Crystal record: ScPt5Sb (P4/mmm)

ScPt5Sb was derived from ScPd5Sb (P4/mmm) by replacing Pd by Pt.

We optimised the atoms and lattice with plane-wave r2SCAN in our DFT code, keeping the symmetry. For comparison we relaxed it with the hybrid HSE06 (our DFT code), PBEsol (VASP) and PBEsol+SOC (our DFT code).

Computing times, on virtual CPUs of a shared AMD EPYC server
Method | k-points | One run
r2SCAN (our DFT code) | 9×9×5 | 41 s on 1 CPU
r2SCAN (VASP) | 9×9×5 | not given
PBEsol (VASP) | 9×9×5 | not given
PBEsol+SOC (our DFT code) | 9×9×5 | 62 s on 1 CPU
MS-PBEl (VASP) | 9×9×5 | not given
LAK (VASP) | 9×9×5 | not given
HSE06 (our DFT code) | 7×7×4 | 38 s on 4 CPUs
One run is the wall time to compute the 7-atom cell from scratch, at fixed geometry with those k-points, plus any analysis of its bands, orbitals and charges, which differs between methods.

HSE06 tends to make a metal's bands too wide and its moments too large, so a GGA is often nearer to measurement. The density of states is a broadened average over interpolated bands, and can be 20% or more from the value at the Fermi level itself.

The crystal is tetragonal (P4/mmm). Its primitive cell in POSCAR format:
ScPt5Sb
1.0
4.0233 0 0
0 4.0233 0
0 0 7.4795
Sc Pt Sb
1 5 1
Direct
0 0 0
0.5 0.5 0
0 0.5 0.2618
0 0.5 0.7382
0.5 0 0.2618
0.5 0 0.7382
0.5 0.5 0.5

At 0 K, the machine-learned potential PET-MAD-S 1.6 finds no imaginary vibration in a supercell of 28 atoms.

Property | Method and value
Formation energy (eV/atom) | r2SCAN gives −0.822, HSE06 gives −0.952, PBEsol gives −0.752, PBEsol+SOC gives −0.696
Volume per atom (Å³) | r2SCAN gives 17.30, HSE06 gives 17.15, PBEsol gives 16.99, PBEsol+SOC gives 16.98
Density of states at E_F (states/eV per atom) | r2SCAN gives 0.15, HSE06 gives 0.09, PBEsol gives 0.17, PBEsol+SOC gives 0.18

It has no band gap in r2SCAN. It has none in HSE06 either.